Relaxed structures: Ti5Sb3

The outermost plane of Ti on both faces of a (101) film of Ti5Sb3 was replaced by Zr, Nb or Hf. The film has 24 atoms in its cell. They relaxed, at the in-plane lattice that an earlier step gave it.

A (101) film of Ti5Sb3, about 7 Å thick, relaxed in PBEsol:
24
Lattice="7.8243 0 0 -0.9288 7.769 0 0 0 19.4419" pbc="T T F"
Sb -0.462 7.278 6.897
Ti 1.155 2.175 6.974
Sb 3.593 6.044 7.109
Ti 5.846 0.753 7.421
Ti 3.758 3.315 7.374
Sb 6.625 3.372 7.67
Ti 1.153 4.91 7.736
Ti 3.032 0.482 8.141
Ti 5.844 5.678 8.96
Ti -0.105 1.122 9.436
Sb 2.15 2.743 9.451
Ti 4.841 2.648 9.721
Sb 0.532 6.608 9.721
Ti 2.984 5.325 10.006
Sb 4.326 7.757 9.991
Ti -0.093 4.004 10.482
Ti 2.905 0.595 11.301
Ti 6.596 7.024 11.706
Sb 5.349 4.505 11.772
Ti 2.84 3.421 12.021
Ti 5.632 1.652 12.068
Sb 0.537 1.812 12.333
Sb 1.315 5.702 12.545
Ti 3.88 6.701 12.468

A (101) film of Ti5Sb3, about 7 Å thick, with Zr for the outermost Ti, relaxed in PBEsol:
24
Lattice="7.8243 0 0 -0.9288 7.769 0 0 0 18.6489" pbc="T T F"
Zr 1.242 2.17 6.314
Sb -0.5 7.206 6.5
Sb 3.592 6.045 6.71
Ti 5.838 0.759 7.027
Ti 3.849 3.352 7.035
Sb 6.67 3.352 7.302
Ti 1.16 4.927 7.328
Ti 3.04 0.438 7.773
Ti 5.83 5.663 8.537
Ti -0.103 1.1 9.038
Sb 2.129 2.742 9.02
Ti 4.84 2.647 9.324
Sb 0.513 6.587 9.324
Ti 2.962 5.324 9.61
Sb 4.327 7.735 9.629
Ti -0.107 3.988 10.112
Ti 2.86 0.598 10.875
Sb 5.323 4.548 11.347
Ti 6.612 7.033 11.321
Ti 5.658 1.747 11.614
Ti 2.847 3.414 11.622
Sb 0.538 1.811 11.939
Sb 1.247 5.655 12.149
Zr 3.865 6.787 12.335

A (101) film of Ti5Sb3, about 7 Å thick, with Nb for the outermost Ti, relaxed in PBEsol:
24
Lattice="7.8243 0 0 -0.9288 7.769 0 0 0 18.6489" pbc="T T F"
Sb -0.459 7.24 6.477
Nb 1.143 2.202 6.643
Sb 3.591 6.043 6.743
Ti 3.685 3.286 6.929
Ti 5.875 0.775 6.967
Sb 6.545 3.424 7.23
Ti 1.13 4.902 7.338
Ti 3.009 0.505 7.73
Ti 5.835 5.667 8.625
Ti -0.082 1.146 8.98
Sb 2.2 2.755 9.125
Ti 4.873 2.684 9.324
Sb 0.534 6.611 9.324
Sb 5.261 0.038 9.524
Ti 3.005 5.351 9.669
Ti -0.103 3.993 10.024
Ti 2.93 0.575 10.919
Ti 6.591 6.999 11.311
Sb 5.409 4.432 11.419
Ti 5.612 1.576 11.72
Ti 2.859 3.452 11.682
Sb 0.536 1.809 11.906
Nb 3.908 6.692 12.006
Sb 1.277 5.7 12.172

A (101) film of Ti5Sb3, about 7 Å thick, with Hf for the outermost Ti, relaxed in PBEsol:
24
Lattice="7.8243 0 0 -0.9288 7.769 0 0 0 18.6489" pbc="T T F"
Hf 1.236 2.169 6.361
Sb -0.507 7.212 6.491
Sb 3.595 6.051 6.711
Ti 5.831 0.76 7.021
Ti 3.822 3.352 7.013
Sb 6.653 3.357 7.287
Ti 1.159 4.928 7.326
Ti 3.037 0.451 7.766
Ti 5.832 5.662 8.551
Ti -0.1 1.107 9.03
Sb 2.138 2.746 9.036
Ti 4.839 2.646 9.324
Sb 0.519 6.594 9.324
Ti 2.968 5.328 9.619
Sb 4.331 7.745 9.613
Ti -0.108 3.99 10.098
Ti 2.873 0.595 10.882
Ti 6.613 7.031 11.323
Sb 5.33 4.532 11.362
Ti 5.661 1.72 11.636
Ti 2.849 3.407 11.628
Sb 0.543 1.815 11.938
Sb 1.255 5.649 12.158
Hf 3.865 6.78 12.288
